Relaxed structures: Hf2TaWC3

In Hf2TaWC3, one Ta atom in 4 was replaced by Sc, Zr or Nb. All runs used one cell of 28 atoms, in which the atoms and the lattice relaxed.

Hf2TaWC3 (R3m), relaxed in PBE (VASP):
{"group": "R3m", "cell": {"a": 3.184, "c": 30.818}, "sites": [["C", "3a", 0, 0, 0.0069], ["C", "3a", 0, 0, 0.498], ["C", "3a", 0, 0, 0.9144], ["Hf", "3a", 0, 0, 0.6256], ["Hf", "3a", 0, 0, 0.7893], ["Ta", "3a", 0, 0, 0.2066], ["W", "3a", 0, 0, 0.3742]]}

Sc substituting for Ta in Hf2TaWC3 (R3m), 1 in 4, relaxed in PBE (VASP):
{"group": "R3m", "cell": {"a": 6.401, "c": 30.757}, "sites": [["C", "3a", 0, 0, 0.0855], ["C", "3a", 0, 0, 0.5019], ["C", "3a", 0, 0, 0.9932], ["C", "9b", 0.0052, 0.5026, 0.0851], ["C", "9b", 0.1668, 0.3335, 0.3263], ["C", "9b", 0.1697, 0.3394, 0.8362], ["Hf", "3a", 0, 0, 0.2118], ["Hf", "3a", 0, 0, 0.3735], ["Hf", "9b", 0.0002, 0.5001, 0.3748], ["Hf", "9b", 0.1672, 0.3344, 0.5435], ["Sc", "3a", 0, 0, 0.7927], ["Ta", "9b", 0.167, 0.3341, 0.1262], ["W", "3a", 0, 0, 0.6261], ["W", "9b", 0.0011, 0.5006, 0.6264]]}

Zr substituting for Ta in Hf2TaWC3 (R3m), 1 in 4, relaxed in PBE (VASP):
{"group": "R3m", "cell": {"a": 6.403, "c": 30.835}, "sites": [["C", "3a", 0, 0, 0.007], ["C", "3a", 0, 0, 0.4979], ["C", "3a", 0, 0, 0.9145], ["C", "9b", 0.0006, 0.5003, 0.0072], ["C", "9b", 0.0062, 0.5031, 0.497], ["C", "9b", 0.1698, 0.3396, 0.2486], ["Hf", "3a", 0, 0, 0.6264], ["Hf", "3a", 0, 0, 0.7882], ["Hf", "9b", 0.0006, 0.5003, 0.6256], ["Hf", "9b", 0.1668, 0.3335, 0.1226], ["Ta", "9b", 0.0002, 0.5001, 0.2068], ["W", "3a", 0, 0, 0.3739], ["W", "9b", 0.1669, 0.3337, 0.7071], ["Zr", "3a", 0, 0, 0.2071]]}

Nb substituting for Ta in Hf2TaWC3 (R3m), 1 in 4, relaxed in PBE (VASP):
{"group": "R3m", "cell": {"a": 6.373, "c": 30.795}, "sites": [["C", "3a", 0, 0, 0.0068], ["C", "3a", 0, 0, 0.4981], ["C", "3a", 0, 0, 0.9143], ["C", "9b", 0.0004, 0.5002, 0.007], ["C", "9b", 0.0012, 0.5006, 0.4978], ["C", "9b", 0.1673, 0.3346, 0.2478], ["Hf", "3a", 0, 0, 0.6257], ["Hf", "3a", 0, 0, 0.7893], ["Hf", "9b", 0.0002, 0.5001, 0.7894], ["Hf", "9b", 0.1668, 0.3336, 0.9589], ["Nb", "3a", 0, 0, 0.2065], ["Ta", "9b", 0.1667, 0.3334, 0.54], ["W", "3a", 0, 0, 0.3743], ["W", "9b", 0.1668, 0.3336, 0.7074]]}
